Mn2SbPb (P-6m2)

Mn2SbPb was modelled from Mn2SbBi (P-6m2; itself made from MnBi by substitution) by replacing Bi by Pb.

We optimised the atoms and lattice with plane-wave PBE in Quantum ESPRESSO, keeping the symmetry. We then ran r2SCAN (VASP) on the result. For comparison we relaxed it with the machine-learned potential PET-OMat-S.

Computing times, on virtual CPUs of a shared server
Method | k-points | One run
PBE (Quantum ESPRESSO) | 10×10×6 | 85 s on 4 CPUs
r2SCAN (VASP) | 10×10×6 | not given
PET-OMat-S | n/a | under 1 s on 1 CPU
One run is the wall time to compute the 4-atom cell from scratch, at fixed geometry with those k-points, plus any analysis of its bands, orbitals and charges, which differs between methods.

The density of states is a broadened average over interpolated bands, and can be 20% or more from the value at the Fermi level itself. The formation energy's elemental references include antiferromagnetic fcc Mn. The Fermi velocity is from interpolated bands, which at times puts it 10 to 20% too low. The spins were started parallel, and another order may lie lower.

Property | PBE | PET-OMat-S | r2SCAN
Formation energy (eV/atom) | 0.178 | 0.174 | n/a
Spin moment per atom (μB) | 1.63 | n/a | 1.76
Volume per atom (Å³) | 21.36 | 21.63 | n/a
Bulk modulus (GPa) | n/a | 54 | n/a
Density of states at E_F (states/eV per atom) | 0.53 | n/a | 0.37
Mean Fermi velocity (10⁵ m/s) | 5.0 | n/a | 6.8

It has no band gap in PBE, and the states at the Fermi level are mainly Mn d.

At 0 K, PET-OMat-S finds no imaginary vibration in a supercell of 32 atoms. In PBE it is unstable against its elements.

The crystal is hexagonal (P-6m2). Its primitive cell in JSON:
{"lattice_angstrom": [[4.1374, 0.0, 0.0], [-2.0687, 3.5831, 0.0], [0.0, 0.0, 5.7624]], "species": ["Mn", "Mn", "Sb", "Pb"], "fractional": [[0.0, 0.0, 0.2562], [0.0, 0.0, 0.7438], [0.3333, 0.6667, 0.5], [0.6667, 0.3333, 0.0]]}